SbGa3N3As (Cm)

SbGa3N3As was derived from InGa3N3As (Cm; itself made from GaN by substitution) by replacing In by Sb.

r2SCAN: meta-GGA DFT (our DFT code), gave the structure
HSE06: hybrid DFT (our DFT code), relaxed for itself
PBEsol: plane-wave DFT (our DFT code), relaxed for itself

Computing times, on virtual CPUs of a shared Intel Xeon server
Method | k-points | One run
r2SCAN (our DFT code) | 11×8×11 | 2.8 min on 4 CPUs
PBEsol (our DFT code) | 11×8×11 | 2.5 min on 2 CPUs
MS-B86bl (VASP) | 11×8×11 | not given
r2SCAN+SOC (our DFT code) | 11×8×11 | 1.8 min on 16 CPUs
HSE06 (our DFT code) | 9×7×9 | 2.6 min on 16 CPUs
HISS (our DFT code) | 9×7×9 | 3.1 min on 12 CPUs
One run is the wall time to compute the 8-atom cell from scratch, at fixed geometry with those k-points, plus any analysis of its bands, orbitals and charges, which differs between methods.

Spin-orbit coupling is left out of the properties listed below, though the crystal holds Sb.

data_SbGa3N3As
_symmetry_space_group_name_H-M 'Cm'
_symmetry_Int_Tables_number 8
_cell_length_a 12.937
_cell_length_b 3.465
_cell_length_c 5.794
_cell_angle_alpha 90
_cell_angle_beta 111.17
_cell_angle_gamma 90
loop_
_atom_site_label
_atom_site_fract_x
_atom_site_fract_y
_atom_site_fract_z
N1 0.3085 0 0.9542
N2 0.5892 0 0.9367
N3 0.7988 0 0.4377
Ga1 0.2664 0 0.5745
Ga2 0.754 0 0.0779
Ga3 0.4717 0 0.1256
As1 0.0637 0 0.3948
Sb1 0.9977 0 0.7487

Property | Method and value
Band gap (eV) | r2SCAN gives 0.43, HSE06 gives 0.79, PBEsol gives 0.04
Formation energy (eV/atom) | r2SCAN gives 0.051, HSE06 gives 0.135, PBEsol gives 0.065
Volume per atom (Å³) | r2SCAN gives 15.14, HSE06 gives 15.09, PBEsol gives 15.04
Bulk modulus (GPa) | PBEsol gives 115
Shear modulus (GPa) | PBEsol gives 36
Debye temperature from elasticity (K) | PBEsol gives 330

In r2SCAN the valence edge is mainly As p. The hybrid HISS in our DFT code disagrees on the band gap, giving 1.17 eV. The machine-learned potential SevenNet-l3i5 has no result, as it relaxes the crystal to another structure.

At 0 K, r2SCAN finds no imaginary vibration at the zone centre. In r2SCAN it is unstable against its elements.